Relaxed structures: TaWS2Se2

In TaWS2Se2, one S atom in 8 (next to 3 W) was replaced by P or Cl. All runs used one cell of 24 atoms, in which the atoms and the lattice relaxed.

TaWS2Se2 (P3m1), relaxed in rev-vdW-DF2 (VASP):
{"group": "P3m1", "cell": {"a": 3.31, "c": 12.643}, "sites": [["S", "1a", 0, 0, 0.3801], ["S", "1c", "2/3", "1/3", 0.6168], ["Se", "1a", 0, 0, 0.1263], ["Se", "1c", "2/3", "1/3", 0.8775], ["Ta", "1a", 0, 0, 0.7389], ["W", "1c", "2/3", "1/3", 0.2605]]}

P substituting for S (next to 3 W) in TaWS2Se2 (P3m1), 1 in 8, relaxed in r2SCAN+D3(BJ) (VASP):
{"group": "P3m1", "cell": {"a": 6.655, "c": 12.534}, "sites": [["P", "1a", 0, 0, 0.3783], ["S", "1b", "1/3", "2/3", 0.6197], ["S", "3d", 0.0002, 0.5001, 0.38], ["S", "3d", 0.3276, 0.1638, 0.6154], ["Se", "1a", 0, 0, 0.1288], ["Se", "1b", "1/3", "2/3", 0.8702], ["Se", "3d", 0.0024, 0.5012, 0.1287], ["Se", "3d", 0.3331, 0.1666, 0.8767], ["Ta", "1a", 0, 0, 0.74], ["Ta", "3d", 0.506, 0.012, 0.737], ["W", "1b", "1/3", "2/3", 0.2623], ["W", "3d", 0.3335, 0.1667, 0.2625]]}

P substituting for S (next to 3 W) in TaWS2Se2 (P3m1), 1 in 8, relaxed in rev-vdW-DF2 (VASP):
{"group": "P3m1", "cell": {"a": 6.649, "c": 12.515}, "sites": [["P", "1a", 0, 0, 0.3809], ["S", "1b", "1/3", "2/3", 0.6156], ["S", "3d", 0.0002, 0.5001, 0.3815], ["S", "3d", 0.3309, 0.1655, 0.6143], ["Se", "1a", 0, 0, 0.127], ["Se", "1b", "1/3", "2/3", 0.8753], ["Se", "3d", 0.0022, 0.5011, 0.1265], ["Se", "3d", 0.3337, 0.1669, 0.8777], ["Ta", "1a", 0, 0, 0.7392], ["Ta", "3d", 0.5018, 0.0037, 0.7373], ["W", "1b", "1/3", "2/3", 0.2622], ["W", "3d", 0.3339, 0.1669, 0.2626]]}

Cl substituting for S (next to 3 W) in TaWS2Se2 (P3m1), 1 in 8, relaxed in r2SCAN+D3(BJ) (VASP):
{"group": "P3m1", "cell": {"a": 6.627, "c": 12.459}, "sites": [["Cl", "1a", 0, 0, 0.3855], ["S", "1b", "1/3", "2/3", 0.6129], ["S", "3d", 0.0009, 0.5004, 0.3794], ["S", "3d", 0.3372, 0.1686, 0.6191], ["Se", "1a", 0, 0, 0.1283], ["Se", "1b", "1/3", "2/3", 0.883], ["Se", "3d", 0.3343, 0.1671, 0.8764], ["Se", "3d", 0.5013, 0.0026, 0.1233], ["Ta", "1a", 0, 0, 0.7392], ["Ta", "3d", 0.0124, 0.5062, 0.7403], ["W", "1b", "1/3", "2/3", 0.2582], ["W", "3d", 0.3402, 0.1701, 0.2592]]}

Cl substituting for S (next to 3 W) in TaWS2Se2 (P3m1), 1 in 8, relaxed in rev-vdW-DF2 (VASP):
{"group": "P3m1", "cell": {"a": 6.619, "c": 12.453}, "sites": [["Cl", "1a", 0, 0, 0.3862], ["S", "1b", "1/3", "2/3", 0.615], ["S", "3d", 0.001, 0.5005, 0.381], ["S", "3d", 0.3344, 0.1672, 0.6163], ["Se", "1a", 0, 0, 0.1254], ["Se", "1b", "1/3", "2/3", 0.8815], ["Se", "3d", 0.3334, 0.1667, 0.8799], ["Se", "3d", 0.5012, 0.0024, 0.1212], ["Ta", "1a", 0, 0, 0.7399], ["Ta", "3d", 0.0027, 0.5013, 0.7404], ["W", "1b", "1/3", "2/3", 0.2582], ["W", "3d", 0.3392, 0.1696, 0.2592]]}
